Relaxed structures: CoNiSi2

Shear strain was applied to CoNiSi2 between [001] and [010]. The strain is the decrease of the right angle between them, in hundredths of a radian. Indices refer to the conventional cell of the ordered crystal (Pmn21). Only the atoms relaxed in the strained cells.

CoNiSi2 (Pmn21), +1.12% shear strain between [001] and [010], relaxed in LDA (VASP):
{"group": "Pm", "cell": {"a": 5.133, "b": 3.122, "c": 5.682, "beta": 90.64}, "sites": [["Co", "1a", 0.7557, 0, 0.1939], ["Co", "1b", 0.2448, 0.5, 0.6931], ["Ni", "1a", 0.257, 0, 0.3083], ["Ni", "1b", 0.7422, 0.5, 0.8074], ["Si", "1a", 0.432, 0, 0.9258], ["Si", "1a", 0.9386, 0, 0.5735], ["Si", "1b", 0.0621, 0.5, 0.073], ["Si", "1b", 0.5675, 0.5, 0.4251]]}

CoNiSi2 (Pmn21), +2.25% shear strain between [001] and [010], relaxed in LDA (VASP):
{"group": "Pm", "cell": {"a": 5.133, "b": 3.122, "c": 5.682, "beta": 91.29}, "sites": [["Co", "1a", 0.756, 0, 0.1943], ["Co", "1b", 0.245, 0.5, 0.6927], ["Ni", "1a", 0.2566, 0, 0.3088], ["Ni", "1b", 0.7418, 0.5, 0.8069], ["Si", "1a", 0.4317, 0, 0.9261], ["Si", "1a", 0.939, 0, 0.5738], ["Si", "1b", 0.0626, 0.5, 0.0727], ["Si", "1b", 0.5673, 0.5, 0.4247]]}

CoNiSi2 (Pmn21), +3.38% shear strain between [001] and [010], relaxed in LDA (VASP):
{"group": "Pm", "cell": {"a": 5.133, "b": 3.122, "c": 5.683, "beta": 91.94}, "sites": [["Co", "1a", 0.7563, 0, 0.1946], ["Co", "1b", 0.2453, 0.5, 0.6923], ["Ni", "1a", 0.2562, 0, 0.3093], ["Ni", "1b", 0.7414, 0.5, 0.8065], ["Si", "1a", 0.4314, 0, 0.9264], ["Si", "1a", 0.9393, 0, 0.5741], ["Si", "1b", 0.063, 0.5, 0.0726], ["Si", "1b", 0.5671, 0.5, 0.4242]]}
